Crystal record: Li4Fe3WO8 (R-3m)

The starting structure is Materials Project mp-756528.

VASP relaxed the atoms and the lattice in PBE+U, with PBE PAW potentials (Li_sv, O, Fe_pv, W_sv), a 520 eV cutoff, Gaussian smearing of 0.05 eV, U = 5.3 eV on Fe d, U = 6.2 eV on W d and 5×5×5 k-points along the computed cell's own vectors. r2SCAN was run once at that geometry, with no U, from the same starting spins. The spins are collinear and spin–orbit coupling is left out, so no moment has an orbital part. An atom's moment is the part within a sphere round it, so the atoms' moments needn't add up to the cell's. In a test, such moments on V to Ni lay typically 0.2 to 0.4 μB from measured ordered moments. In a test, a search of spin orders like the one below ended with antiparallel spins for three in four known antiferromagnets, and with parallel ones for seven in eight ferromagnets.

Computing times, on virtual CPUs of a shared server
Method | k-points | Work | Runs | Total CPU time
PBE+U (VASP) | 5×5×5 | 1 cell of 16 atoms, relaxed | 5 | 67 min
r2SCAN (VASP) | 5×5×5 | 1 cell of 16 atoms, fixed geometry | 1 | 35 min
A total includes any relaxation, mostly from another method's geometry, and further runs for band edges, spin states, other properties or references, whose cells and meshes can differ.

The PBE+U formation energy is against the pure elements, each relaxed by the same method but with no U on Fe or W. It includes the fitted corrections of Wang et al. (2021) that the Materials Project uses: −0.687 eV for each O, −2.256 eV for each Fe and −4.438 eV for each W. In a test on known compounds, such values lay typically 0.05 eV per atom from measured enthalpies, and over 0.18 in one case of ten. It doesn't show whether the crystal is stable against other compounds.

Net spin moment of the 16-atom cell: PBE+U gives 4.00 μB, r2SCAN gives 4.00 μB
Formation energy: PBE+U gives −2.008 eV/atom
Volume: PBE+U gives 10.04 Å³ per atom

In PBE+U the state given has antiparallel spins that don't cancel, and a gap at the computed k-points. Its spins started with sizes of 5 μB on Fe. The crystal was first relaxed from a start with parallel spins, and one other pattern of signs was then tried at that geometry. That lay 8 meV per atom of Fe below the first state, so it was relaxed in its turn and is the one given. The first had parallel spins, with a net moment of 12.00 μB for this cell. So small a difference leaves the true order open. The relaxation kept the symmetry of the atoms and their starting spins. Any distortions of under 0.02 Å were then averaged out.

The crystal is trigonal (R-3m). Its 16-atom cell in POSCAR format:
Li4Fe3WO8
1.0
3.0854 1.7814 4.8695
-3.0854 1.7814 4.8695
0 -3.5627 4.8695
Li O Fe W
4 8 3 1
Direct
0.5 0.5 0.5
0 0 0.5
0.5 0 0
0 0.5 0
0.2641 0.2641 0.2641
0.7714 0.7714 0.2164
0.2164 0.7714 0.7714
0.7359 0.7359 0.7359
0.7714 0.2164 0.7714
0.2286 0.2286 0.7836
0.7836 0.2286 0.2286
0.2286 0.7836 0.2286
0.5 0.5 0
0 0.5 0.5
0.5 0 0.5
0 0 0

Spin moments in μB, in the same order of atoms:
PBE+U: 0.00 0.00 0.00 0.00 0.03 0.00 0.00 0.03 0.04 0.00 0.00 0.04 3.72 3.72 −3.71 0.02
r2SCAN: 0.00 0.00 0.00 0.00 0.07 0.00 0.00 0.07 0.08 0.00 0.00 0.08 3.66 3.66 −3.64 −0.07